Relaxed structures: YSeO3F

The amount of As in YSeO3F was varied, by putting it in place of one O atom (3-fold site) in cells of 24 and 12 atoms. In each cell the atoms and the lattice relaxed.

YSeO3F (P21/m), relaxed in r2SCAN:
{"group": "P2_1/m", "cell": {"a": 4.387, "b": 7.012, "c": 6.562, "beta": 95.67}, "sites": [["F", "2e", 0.4607, 0.25, 0.8589], ["O", "2e", 0.078, 0.75, 0.4797], ["O", "4f", 0.0565, 0.0741, 0.1807], ["Se", "2e", 0.1826, 0.25, 0.3516], ["Y", "2e", 0.0399, 0.75, 0.1326]]}

YSeO3F (P21/m), relaxed in PBEsol:
{"group": "P2_1/m", "cell": {"a": 4.369, "b": 6.997, "c": 6.524, "beta": 97.45}, "sites": [["F", "2e", 0.4567, 0.25, 0.8539], ["O", "2e", 0.0958, 0.75, 0.4824], ["O", "4f", 0.0581, 0.0732, 0.1807], ["Se", "2e", 0.1779, 0.25, 0.3591], ["Y", "2e", 0.0422, 0.75, 0.132]]}

As substituting for O (3-fold site) in YSeO3F (P21/m), 8.33% As, spin-polarized, relaxed in r2SCAN:
24
Lattice="3.8616 -0.0896 6.6804 -4.3658 7.046 -0.2347 -4.3679 -7.0477 -0.0419" pbc="T T T"
F -6.638 -2.274 0.543
Y -4.47 5.124 0.637
F -2.293 -1.975 0.838
Y -4.478 -1.699 0.772
O -3.715 0.507 0.992
O -4.48 2.891 0.99
O -4.372 -4.028 1.057
As -7.08 0.379 1.227
Se -3.611 1.838 2.066
Se -3.522 -4.665 2.443
O -4.569 -1.735 3.017
O -0.244 -1.735 3.097
O -4.744 1.563 3.263
O -0.411 1.702 3.403
Se -1.348 -1.902 4.337
Se -1.355 5.225 4.261
F -2.76 1.833 5.349
O -0.743 3.965 5.261
O -0.609 -3.058 5.359
O -0.947 -0.603 5.414
O -0.887 6.452 5.403
Y -0.592 1.646 5.612
F 1.615 1.839 5.552
Y -0.574 -5.337 5.718

As substituting for O (3-fold site) in YSeO3F (P21/m), 8.33% As, spin-polarized, relaxed in PBEsol:
24
Lattice="3.5376 0.012 6.3638 -4.3457 7.0611 0.084 -4.4196 -7.1046 0.0938" pbc="T T T"
F -6.643 -2.086 0.827
Y -4.465 -1.782 0.882
F -2.269 -1.828 0.917
Y -4.428 5.128 0.851
O -4.359 -4.044 1.179
O -4.199 0.467 1.227
O -4.278 2.932 1.199
As -7.305 0.283 2.054
Se -3.813 1.726 2.355
Se -3.746 -4.692 2.698
O -0.222 -1.832 3.018
O -4.631 -1.776 3.153
O -0.779 1.873 3.344
O -5.089 1.776 3.446
Se -1.499 -1.821 4.11
Se -1.507 5.371 4.134
O -1.05 -3.045 5.24
O -1.092 -0.548 5.229
O -1.092 4.052 5.229
O -5.461 -0.541 5.443
Y -0.907 1.745 5.543
F -3.079 1.768 5.484
F 1.316 1.768 5.506
Y -0.902 -5.317 5.609

As substituting for O (3-fold site) in YSeO3F (P21/m), 16.7% As, relaxed in r2SCAN:
12
Lattice="-4.2912 0.0202 -0.0024 0.6939 -0.2888 -6.4231 0.0369 -8.5576 -0.3389" pbc="T T T"
As 0.313 -8.291 -5.891
O -3.385 -5.162 -5.575
Y -3.335 -2.881 -5.536
F -1.199 -2.869 -5.205
Se -3.179 -6.504 -4.447
O -0.206 -6.25 -3.402
O -3.324 -2.708 -3.285
Se -0.161 -2.056 -2.229
F -2.466 -5.835 -1.459
Y -0.33 -5.626 -1.312
O -0.565 -3.445 -1.251
O -3.525 -1.33 -0.993

As substituting for O (3-fold site) in YSeO3F (P21/m), 16.7% As, relaxed in PBEsol:
12
Lattice="-4.2675 0.0117 -0.0039 0.6877 -0.1987 -6.4163 0.0197 -8.524 -0.2218" pbc="T T T"
As 0.326 -8.196 -5.813
O -3.357 -5.053 -5.519
Y -3.343 -2.794 -5.491
F -1.217 -2.719 -5.172
Se -3.129 -6.408 -4.383
O -0.194 -6.163 -3.327
O -3.325 -2.617 -3.247
Se -0.23 -2.043 -2.177
F -2.432 -5.893 -1.378
Y -0.309 -5.637 -1.227
O -0.549 -3.463 -1.196
O -3.603 -1.281 -0.923
